Orthorhombic Pb5HfCr4O15 from first principles

The starting structure is that of Pb5ZrTi4O15 (Cmm2), with Ti replaced by Cr, and Zr replaced by Hf.

VASP relaxed the atoms and the lattice in PBE+U, with PBE PAW potentials (O, Cr_pv, Hf_pv, Pb_d), a 520 eV cutoff, Gaussian smearing of 0.05 eV, U = 3.7 eV on Cr d and 5×4×4 k-points along the computed cell's own vectors. r2SCAN was run once at that geometry, with no U, from the same starting spins. Its potential for Cr has the 3p shell in the core. The spins are collinear and spin–orbit coupling is left out, so no moment has an orbital part. An atom's moment is the part within a sphere round it, so the atoms' moments needn't add up to the cell's. In a test, such moments on V to Ni lay typically 0.2 to 0.4 μB from measured ordered moments. In a test, a search of spin orders like the one below ended with antiparallel spins for three in four known antiferromagnets, and with parallel ones for seven in eight ferromagnets.

Computing times, on virtual CPUs of a shared Intel Xeon server
Method | k-points | Work | Runs | Total CPU time
PBE+U (VASP) | 5×4×4 | 1 cell of 25 atoms, relaxed | 18 | 28 h
r2SCAN (VASP) | 5×4×4 | 1 cell of 25 atoms, fixed geometry | 1 | 3.3 h
A total includes any relaxation, mostly from another method's geometry, and further runs for band edges, spin states, other properties or references, whose cells and meshes can differ.

The PBE+U formation energy is against the pure elements, each relaxed by the same method but with no U on Cr. It includes the fitted corrections of Wang et al. (2021) that the Materials Project uses: −0.687 eV for each O and −1.999 eV for each Cr. In a test on known compounds, such values lay typically 0.05 eV per atom from measured enthalpies, and over 0.18 in one case of ten. It doesn't show whether the crystal is stable against other compounds.

The crystal is orthorhombic (Cmm2). Its 25-atom cell in extended XYZ format, in Å:
25
Lattice="0 0 -4.2045 -5.5794 0 0 -2.7897 13.9498 0" pbc="T T T"
O -4.114 9.877 -2.589
O -4.255 4.073 -2.589
O -1.395 6.975 -2.52
O -7.069 12.487 -2.636
O -1.3 1.462 -2.636
O -4.185 6.975 -2.52
O -4.28 1.462 -2.636
O -1.325 4.073 -2.589
O -7.044 9.877 -2.589
O -4.089 12.487 -2.636
O -5.579 8.437 -0.334
O -5.579 2.775 -0.582
O -2.79 5.513 -0.334
O -2.79 11.175 -0.582
O -2.79 0 -0.396
Cr -2.79 11.133 -2.215
Cr -5.579 2.817 -2.215
Cr -2.79 5.577 -2.364
Cr -5.579 8.373 -2.364
Hf -2.79 0 -2.393
Pb -5.579 10.916 -0.022
Pb 0 0 -0.006
Pb -2.79 3.034 -0.022
Pb -5.579 5.796 -0.007
Pb -2.79 8.154 -0.007

Spin moments in μB, in the same order of atoms:
PBE+U: −0.01 0.01 0.00 −0.02 0.02 0.00 0.02 0.01 −0.01 −0.02 0.01 0.13 −0.01 −0.13 0.00 1.19 −1.19 2.89 −2.89 0.00 0.00 0.00 0.00 0.00 0.00
r2SCAN: 0.00 0.00 0.00 −0.01 0.01 0.00 0.01 0.00 0.00 −0.01 −0.01 0.13 0.01 −0.13 0.00 1.10 −1.10 2.80 −2.80 0.00 0.00 0.00 0.00 0.00 0.00

Property | Method and value
Net spin moment of the 25-atom cell | PBE+U gives 0.00 μB, r2SCAN gives 0.01 μB
Formation energy | PBE+U gives −1.993 eV/atom
Volume | PBE+U gives 13.09 Å³ per atom

In PBE+U the state given has antiparallel spins that cancel, and a gap at the computed k-points. Its spins started with sizes of 4 μB on Cr. The crystal was first relaxed from a start with parallel spins, and two other patterns of signs were then tried at that geometry. The lower lay 6 meV per atom of Cr below the first state, so it was relaxed in its turn and is the one given. The first had parallel spins, with a net moment of 8.00 μB for this cell. So small a difference leaves the true order open. The relaxation kept the symmetry of the atoms and their starting spins. Any distortions of under 0.02 Å were then averaged out.